Computed properties of Ag3TeS3F (R3m)

This crystal was modelled from Cu3TeS3F (R3m) by replacing Cu by Ag.

Structure relaxed by PBEsol in the program Quantum ESPRESSO. Relaxed separately: the hybrid HSE06 (VASP), the machine-learned potential SevenNet-l3i5 and r2SCAN (VASP).

Computing times, on virtual CPUs of a shared Intel Xeon server
Method | k-points | One run
PBEsol (Quantum ESPRESSO) | 5×5×5 | 2.8 min on 4 CPUs
r2SCAN (VASP) | 5×5×5 | not given
TASK (VASP) | 5×5×5 | not given
HSE06 (VASP) | 3×3×3 | not given
sX-LDA (VASP) | 3×3×3 | not given
SevenNet-l3i5 | n/a | under 1 s on 1 CPU
One run is the wall time to compute the 8-atom cell from scratch, at fixed geometry with those k-points, plus any analysis of its bands, orbitals and charges, which differs between methods. Semilocal runs correct the energies, forces and stresses of HSE06 (VASP) and sX-LDA (VASP) for a coarse k-mesh, and a single run's time leaves them out.

Spin-orbit coupling is left out of the properties listed below, though the crystal holds Te. The formation energy's elemental references include the S8 molecule. The HSE06 k-mesh is coarse, which can put its gap about 0.05 eV off.

The crystal is trigonal (R3m). Its primitive cell in fractional coordinates:
a, b, c = 5.72, 5.72, 5.72 Å; α, β, γ = 82.26°, 82.26°, 82.26°
F 0.3532 0.3532 0.3532
S 0.9377 0.4454 0.9377
S 0.9377 0.9377 0.4454
S 0.4454 0.9377 0.9377
Ag 0.148 0.6834 0.148
Ag 0.148 0.148 0.6834
Ag 0.6834 0.148 0.148
Te 0.6754 0.6754 0.6754

Ag has 1 F at 2.35 and 3 S at 2.45 to 2.47 Å; Te has 3 S at 2.40 Å.

Property | PBEsol | HSE06 | SevenNet-l3i5 | r2SCAN
Band gap (eV) | 0.81 | 2.38 | n/a | 1.43
Formation energy (eV/atom) | −0.263 | −0.371 | −0.324 | −0.378
Volume per atom (Å³) | 22.81 | 24.32 | 24.40 | 23.65
Bulk modulus (GPa) | 41 | n/a | 34 | 41
Harmonic-mean electron mass (m_e) | n/a | 0.470 | n/a | n/a
Harmonic-mean hole mass (m_e) | n/a | 0.72 | n/a | 0.74
Shear modulus (GPa) | 6 | n/a | 6 | 4
Debye temperature from elasticity (K) | 125 | n/a | 134 | 112
Highest TO phonon at Γ (cm⁻¹) | 355 | n/a | 337 | 365

In PBEsol the gap is indirect; the valence edge is mainly S p and Ag d. In VASP, PBEsol gives a band gap of 0.95 eV.

At 0 K, PBEsol finds a vibration that is very soft or unstable.